Relaxed structures from a DFT study of 2H-WS2 (P63/mmc) with Ta on 4.17% of the W sites (7.7×10²⁰ cm⁻³); bulk layered crystal, periodic array of neutral dopants, at the undoped r2SCAN+rVV10 lattice

They can include metastable forms, forms that only their symmetry keeps from distorting, and reference structures, such as a clean host or a free molecule. Many lattices were held, and may come from another functional.

A doped cell (48 S, 1 Ta and 23 W atoms), relaxed in r2SCAN+rVV10 on the undoped crystal's lattice:
72
Lattice="0 -10.9829 0 -9.5115 -5.4914 0 0 0 -12.4942" pbc="T T T"
S -7.923 -15.552 -10.935
S -9.509 -12.813 -10.931
S -6.33 -12.821 -10.935
S -7.893 -10.088 -10.946
S -4.745 -10.074 -10.935
S -1.583 -10.061 -10.935
S -9.509 -7.29 -10.946
S -6.341 -7.326 -10.931
S -3.175 -7.33 -10.935
S -4.761 -4.583 -10.935
S -1.612 -4.596 -10.946
S -3.165 -1.835 -10.931
W -9.509 -14.64 -9.371
W -7.912 -11.91 -9.371
W -4.747 -11.904 -9.371
W -1.585 -11.887 -9.371
Ta -9.508 -9.155 -9.371
W -6.324 -9.16 -9.371
W -3.168 -9.155 -9.371
W -7.921 -6.395 -9.371
W -4.759 -6.413 -9.371
W -1.593 -6.419 -9.371
W -6.338 -3.664 -9.371
W -3.181 -3.668 -9.371
S -7.923 -15.553 -7.807
S -9.508 -12.813 -7.81
S -6.33 -12.821 -7.807
S -7.893 -10.088 -7.795
S -4.745 -10.074 -7.807
S -1.583 -10.061 -7.807
S -9.508 -7.29 -7.795
S -6.341 -7.326 -7.81
S -3.175 -7.33 -7.807
S -4.761 -4.583 -7.807
S -1.612 -4.596 -7.795
S -3.165 -1.835 -7.81
S -6.343 -14.642 -4.689
S -7.929 -11.896 -4.689
S -4.758 -11.896 -4.689
S -1.588 -11.896 -4.689
S -6.344 -9.15 -4.689
S -3.173 -9.15 -4.689
S -0.002 -9.15 -4.689
S -7.929 -6.405 -4.689
S -4.758 -6.404 -4.689
S -1.588 -6.404 -4.689
S -3.173 -3.659 -4.689
S -0.002 -3.659 -4.69
W -7.929 -15.557 -3.124
W -6.344 -12.811 -3.124
W -3.173 -12.811 -3.123
W -7.929 -10.065 -3.123
W -4.758 -10.065 -3.124
W -1.587 -10.066 -3.124
W -6.343 -7.32 -3.124
W -3.173 -7.32 -3.123
W -0.002 -7.32 -3.123
W -4.758 -4.574 -3.124
W -1.587 -4.574 -3.124
W -0.002 -1.828 -3.124
S -6.343 -14.642 -1.558
S -7.929 -11.896 -1.558
S -4.758 -11.896 -1.558
S -1.587 -11.896 -1.558
S -6.343 -9.15 -1.558
S -3.173 -9.15 -1.558
S -0.002 -9.15 -1.558
S -7.929 -6.405 -1.558
S -4.758 -6.404 -1.558
S -1.588 -6.404 -1.558
S -3.173 -3.659 -1.558
S -0.002 -3.659 -1.557
